Relaxed structures: LaZr4Se8

In LaZr4Se8, one Se atom in 16 (3-fold site) was replaced by S, Br or Te. All runs used one cell of 26 atoms, in which the atoms and the lattice relaxed.

LaZr4Se8 (R-3m), relaxed in HSE06:
{"group": "R-3m", "cell": {"a": 7.536, "c": 21.306}, "sites": [["La", "3a", 0, 0, 0], ["Se", "6c", 0, 0, 0.2405], ["Se", "18h", 0.0081, 0.5041, 0.2432], ["Zr", "3b", 0, 0, 0.5], ["Zr", "9d", 0, 0.5, 0.5]]}

S substituting for Se (3-fold site) in LaZr4Se8 (R-3m), 1 in 16, relaxed in r2SCAN:
{"group": "R3m", "cell": {"a": 7.574, "c": 42.61}, "sites": [["La", "3a", 0, 0, 0.0002], ["La", "3a", 0, 0, 0.5001], ["S", "3a", 0, 0, 0.1161], ["Se", "3a", 0, 0, 0.3804], ["Se", "3a", 0, 0, 0.6204], ["Se", "3a", 0, 0, 0.8799], ["Se", "9b", 0.0079, 0.504, 0.8786], ["Se", "9b", 0.0087, 0.5044, 0.3784], ["Se", "9b", 0.1705, 0.3411, 0.4551], ["Se", "9b", 0.1706, 0.3411, 0.955], ["Zr", "3a", 0, 0, 0.2502], ["Zr", "3a", 0, 0, 0.7502], ["Zr", "9b", 0.0035, 0.5017, 0.7503], ["Zr", "9b", 0.1667, 0.3333, 0.5835]]}

S substituting for Se (3-fold site) in LaZr4Se8 (R-3m), 1 in 16, relaxed in PBEsol:
{"group": "R3m", "cell": {"a": 7.434, "c": 42.348}, "sites": [["La", "3a", 0, 0, 0.4998], ["La", "3a", 0, 0, 0.9998], ["S", "3a", 0, 0, 0.8834], ["Se", "3a", 0, 0, 0.1208], ["Se", "3a", 0, 0, 0.3789], ["Se", "3a", 0, 0, 0.6204], ["Se", "9b", 0.0094, 0.5047, 0.8777], ["Se", "9b", 0.0097, 0.5049, 0.3777], ["Se", "9b", 0.1715, 0.343, 0.4552], ["Se", "9b", 0.172, 0.344, 0.9555], ["Zr", "3a", 0, 0, 0.2498], ["Zr", "3a", 0, 0, 0.7498], ["Zr", "9b", 0, 0.5, 0.7498], ["Zr", "9b", 0.1684, 0.3367, 0.5831]]}

S substituting for Se (3-fold site) in LaZr4Se8 (R-3m), 1 in 16, relaxed in HSE06:
{"group": "R3m", "cell": {"a": 7.519, "c": 42.712}, "sites": [["La", "3a", 0, 0, 0.4999], ["La", "3a", 0, 0, 0.9997], ["S", "3a", 0, 0, 0.884], ["Se", "3a", 0, 0, 0.1202], ["Se", "3a", 0, 0, 0.3797], ["Se", "3a", 0, 0, 0.6196], ["Se", "9b", 0.008, 0.504, 0.3783], ["Se", "9b", 0.0081, 0.5041, 0.8782], ["Se", "9b", 0.1708, 0.3416, 0.4548], ["Se", "9b", 0.1712, 0.3424, 0.9549], ["Zr", "3a", 0, 0, 0.2498], ["Zr", "3a", 0, 0, 0.7498], ["Zr", "9b", 0.0001, 0.5, 0.7499], ["Zr", "9b", 0.1684, 0.3367, 0.5831]]}

Br substituting for Se (3-fold site) in LaZr4Se8 (R-3m), 1 in 16, relaxed in r2SCAN:
{"group": "R3m", "cell": {"a": 7.589, "c": 42.485}, "sites": [["Br", "3a", 0, 0, 0.1215], ["La", "3a", 0, 0, 0.5008], ["La", "3a", 0, 0, 0.9997], ["Se", "3a", 0, 0, 0.3769], ["Se", "3a", 0, 0, 0.6204], ["Se", "3a", 0, 0, 0.8797], ["Se", "9b", 0.0051, 0.5025, 0.3791], ["Se", "9b", 0.0087, 0.5043, 0.8784], ["Se", "9b", 0.1706, 0.3413, 0.4552], ["Se", "9b", 0.1707, 0.3415, 0.9551], ["Zr", "3a", 0, 0, 0.2501], ["Zr", "3a", 0, 0, 0.7499], ["Zr", "9b", 0.1667, 0.3334, 0.5834], ["Zr", "9b", 0.1756, 0.3511, 0.0826]]}

Br substituting for Se (3-fold site) in LaZr4Se8 (R-3m), 1 in 16, relaxed in PBEsol:
{"group": "R3m", "cell": {"a": 7.444, "c": 42.243}, "sites": [["Br", "3a", 0, 0, 0.878], ["La", "3a", 0, 0, 0.0003], ["La", "3a", 0, 0, 0.4992], ["Se", "3a", 0, 0, 0.1209], ["Se", "3a", 0, 0, 0.3789], ["Se", "3a", 0, 0, 0.6233], ["Se", "9b", 0.0092, 0.5046, 0.8777], ["Se", "9b", 0.0102, 0.5051, 0.3777], ["Se", "9b", 0.1705, 0.341, 0.955], ["Se", "9b", 0.1719, 0.3438, 0.4554], ["Zr", "3a", 0, 0, 0.2501], ["Zr", "3a", 0, 0, 0.7499], ["Zr", "9b", 0.0001, 0.5, 0.7499], ["Zr", "9b", 0.0146, 0.5073, 0.2507]]}

Br substituting for Se (3-fold site) in LaZr4Se8 (R-3m), 1 in 16, relaxed in HSE06:
{"group": "R3m", "cell": {"a": 7.531, "c": 42.625}, "sites": [["Br", "3a", 0, 0, 0.1212], ["La", "3a", 0, 0, 0.5012], ["La", "3a", 0, 0, 0.9992], ["Se", "3a", 0, 0, 0.377], ["Se", "3a", 0, 0, 0.6203], ["Se", "3a", 0, 0, 0.8798], ["Se", "9b", 0.0049, 0.5024, 0.3791], ["Se", "9b", 0.0093, 0.5047, 0.8784], ["Se", "9b", 0.1707, 0.3414, 0.4552], ["Se", "9b", 0.1711, 0.3421, 0.9551], ["Zr", "3a", 0, 0, 0.2501], ["Zr", "3a", 0, 0, 0.7499], ["Zr", "9b", 0, 0.5, 0.2501], ["Zr", "9b", 0.1757, 0.3514, 0.0826]]}

Te substituting for Se (3-fold site) in LaZr4Se8 (R-3m), 1 in 16, relaxed in r2SCAN:
{"group": "R3m", "cell": {"a": 7.618, "c": 42.399}, "sites": [["La", "3a", 0, 0, 0.0004], ["La", "3a", 0, 0, 0.5002], ["Se", "3a", 0, 0, 0.1203], ["Se", "3a", 0, 0, 0.3798], ["Se", "3a", 0, 0, 0.6214], ["Se", "9b", 0.0078, 0.5039, 0.8789], ["Se", "9b", 0.008, 0.504, 0.3786], ["Se", "9b", 0.1699, 0.3399, 0.9549], ["Se", "9b", 0.1703, 0.3405, 0.455], ["Te", "3a", 0, 0, 0.8732], ["Zr", "3a", 0, 0, 0.2504], ["Zr", "3a", 0, 0, 0.7502], ["Zr", "9b", 0.0048, 0.5024, 0.2505], ["Zr", "9b", 0.1667, 0.3334, 0.0834]]}

Te substituting for Se (3-fold site) in LaZr4Se8 (R-3m), 1 in 16, relaxed in PBEsol:
{"group": "R3m", "cell": {"a": 7.474, "c": 42.084}, "sites": [["La", "3a", 0, 0, 0.4997], ["La", "3a", 0, 0, 0.9996], ["Se", "3a", 0, 0, 0.3781], ["Se", "3a", 0, 0, 0.6208], ["Se", "3a", 0, 0, 0.8788], ["Se", "9b", 0.0083, 0.5042, 0.3779], ["Se", "9b", 0.0096, 0.5048, 0.8777], ["Se", "9b", 0.1716, 0.3432, 0.9552], ["Se", "9b", 0.1718, 0.3436, 0.4551], ["Te", "3a", 0, 0, 0.1277], ["Zr", "3a", 0, 0, 0.2498], ["Zr", "3a", 0, 0, 0.7497], ["Zr", "9b", 0, 0.5, 0.2498], ["Zr", "9b", 0.169, 0.338, 0.0829]]}

Te substituting for Se (3-fold site) in LaZr4Se8 (R-3m), 1 in 16, relaxed in HSE06:
{"group": "R3m", "cell": {"a": 7.562, "c": 42.505}, "sites": [["La", "3a", 0, 0, 0.4999], ["La", "3a", 0, 0, 0.9995], ["Se", "3a", 0, 0, 0.3787], ["Se", "3a", 0, 0, 0.6201], ["Se", "3a", 0, 0, 0.8797], ["Se", "9b", 0.0067, 0.5033, 0.3784], ["Se", "9b", 0.0077, 0.5038, 0.8783], ["Se", "9b", 0.1707, 0.3415, 0.4544], ["Se", "9b", 0.1709, 0.3418, 0.9548], ["Te", "3a", 0, 0, 0.1267], ["Zr", "3a", 0, 0, 0.2498], ["Zr", "3a", 0, 0, 0.7496], ["Zr", "9b", 0, 0.5, 0.2499], ["Zr", "9b", 0.1691, 0.3381, 0.0829]]}
